Relaxed structures: Sc5MnPd4

In Sc5MnPd4, the spins of the Mn atoms were started parallel, alternating in sign from one plane of Mn to the next, or absent. The atoms, the lattice and the sizes of the moments relaxed in each state.

Sc5MnPd4 (P4/mmm), spins ferromagnetic, relaxed in PBEsol (VASP):
{"group": "P4/mmm", "cell": {"a": 3.213, "c": 16.458}, "sites": [["Mn", "1d", 0.5, 0.5, 0.5], ["Pd", "2h", 0.5, 0.5, 0.1035], ["Pd", "2h", 0.5, 0.5, 0.3036], ["Sc", "1a", 0, 0, 0], ["Sc", "2g", 0, 0, 0.2042], ["Sc", "2g", 0, 0, 0.4082]]}

Sc5MnPd4 (P4/mmm), spins ferromagnetic, relaxed in r2SCAN (our DFT code) (doubtful):
{"group": "P4/mmm", "cell": {"a": 3.288, "c": 16.762}, "sites": [["Mn", "1d", 0.5, 0.5, 0.5], ["Pd", "2h", 0.5, 0.5, 0.1001], ["Pd", "2h", 0.5, 0.5, 0.2968], ["Sc", "1a", 0, 0, 0], ["Sc", "2g", 0, 0, 0.1979], ["Sc", "2g", 0, 0, 0.3961]]}

Sc5MnPd4 (P4/mmm), spins ferromagnetic, relaxed in LDA (SIESTA):
{"group": "P4/mmm", "cell": {"a": 3.169, "c": 16.269}, "sites": [["Mn", "1d", 0.5, 0.5, 0.5], ["Pd", "2h", 0.5, 0.5, 0.1037], ["Pd", "2h", 0.5, 0.5, 0.3041], ["Sc", "1a", 0, 0, 0], ["Sc", "2g", 0, 0, 0.205], ["Sc", "2g", 0, 0, 0.4092]]}

Sc5MnPd4 (P4/mmm), spins alternating (001) planes, relaxed in PBEsol (VASP):
{"group": "P4/mmm", "cell": {"a": 3.216, "c": 16.441}, "sites": [["Mn", "1d", 0.5, 0.5, 0.5], ["Pd", "2h", 0.5, 0.5, 0.1032], ["Pd", "2h", 0.5, 0.5, 0.3034], ["Sc", "1a", 0, 0, 0], ["Sc", "2g", 0, 0, 0.204], ["Sc", "2g", 0, 0, 0.408]]}

Sc5MnPd4 (P4/mmm), spins alternating (001) planes, relaxed in r2SCAN (our DFT code):
{"group": "P4/mmm", "cell": {"a": 3.306, "c": 16.569}, "sites": [["Mn", "1d", 0.5, 0.5, 0.5], ["Pd", "2h", 0.5, 0.5, 0.1], ["Pd", "2h", 0.5, 0.5, 0.297], ["Sc", "1a", 0, 0, 0], ["Sc", "2g", 0, 0, 0.1979], ["Sc", "2g", 0, 0, 0.3964]]}

Sc5MnPd4 (started in P4/mmm), spins alternating (100) planes, relaxed in PBEsol (VASP):
{"group": "Pmmm", "cell": {"a": 3.167, "b": 3.263, "c": 16.443}, "sites": [["Mn", "1h", 0.5, 0.5, 0.5], ["Pd", "2t", 0.5, 0.5, 0.1032], ["Pd", "2t", 0.5, 0.5, 0.3033], ["Sc", "1a", 0, 0, 0], ["Sc", "2q", 0, 0, 0.204], ["Sc", "2q", 0, 0, 0.4079]]}

Sc5MnPd4 (started in P4/mmm), spins alternating (100) planes, relaxed in r2SCAN (our DFT code):
{"group": "Pmmm", "cell": {"a": 3.212, "b": 3.323, "c": 17.027}, "sites": [["Mn", "1h", 0.5, 0.5, 0.5], ["Pd", "2t", 0.5, 0.5, 0.0994], ["Pd", "2t", 0.5, 0.5, 0.2959], ["Sc", "1a", 0, 0, 0], ["Sc", "2q", 0, 0, 0.1969], ["Sc", "2q", 0, 0, 0.3929]]}

Sc5MnPd4 (P4/mmm), spins alternating (110) planes, relaxed in PBEsol (VASP):
{"group": "P4/mmm", "cell": {"a": 3.227, "c": 16.282}, "sites": [["Mn", "1d", 0.5, 0.5, 0.5], ["Pd", "2h", 0.5, 0.5, 0.1029], ["Pd", "2h", 0.5, 0.5, 0.3032], ["Sc", "1a", 0, 0, 0], ["Sc", "2g", 0, 0, 0.2035], ["Sc", "2g", 0, 0, 0.4094]]}

Sc5MnPd4 (P4/mmm), spins alternating (110) planes, relaxed in r2SCAN (our DFT code):
{"group": "P4/mmm", "cell": {"a": 3.291, "c": 16.96}, "sites": [["Mn", "1d", 0.5, 0.5, 0.5], ["Pd", "2h", 0.5, 0.5, 0.0981], ["Pd", "2h", 0.5, 0.5, 0.2946], ["Sc", "1a", 0, 0, 0], ["Sc", "2g", 0, 0, 0.1942], ["Sc", "2g", 0, 0, 0.3872]]}

Sc5MnPd4 (P4/mmm), no spin, relaxed in PBEsol (VASP):
{"group": "P4/mmm", "cell": {"a": 3.209, "c": 16.41}, "sites": [["Mn", "1d", 0.5, 0.5, 0.5], ["Pd", "2h", 0.5, 0.5, 0.1036], ["Pd", "2h", 0.5, 0.5, 0.3038], ["Sc", "1a", 0, 0, 0], ["Sc", "2g", 0, 0, 0.2053], ["Sc", "2g", 0, 0, 0.4103]]}

Sc5MnPd4 (P4/mmm), no spin, relaxed in r2SCAN (our DFT code):
{"group": "P4/mmm", "cell": {"a": 3.24, "c": 16.519}, "sites": [["Mn", "1d", 0.5, 0.5, 0.5], ["Pd", "2h", 0.5, 0.5, 0.1038], ["Pd", "2h", 0.5, 0.5, 0.3032], ["Sc", "1a", 0, 0, 0], ["Sc", "2g", 0, 0, 0.2054], ["Sc", "2g", 0, 0, 0.4107]]}

Sc5MnPd4 (P4/mmm), no spin, relaxed in LDA (SIESTA):
{"group": "P4/mmm", "cell": {"a": 3.168, "c": 16.233}, "sites": [["Mn", "1d", 0.5, 0.5, 0.5], ["Pd", "2h", 0.5, 0.5, 0.1036], ["Pd", "2h", 0.5, 0.5, 0.3042], ["Sc", "1a", 0, 0, 0], ["Sc", "2g", 0, 0, 0.2055], ["Sc", "2g", 0, 0, 0.4103]]}
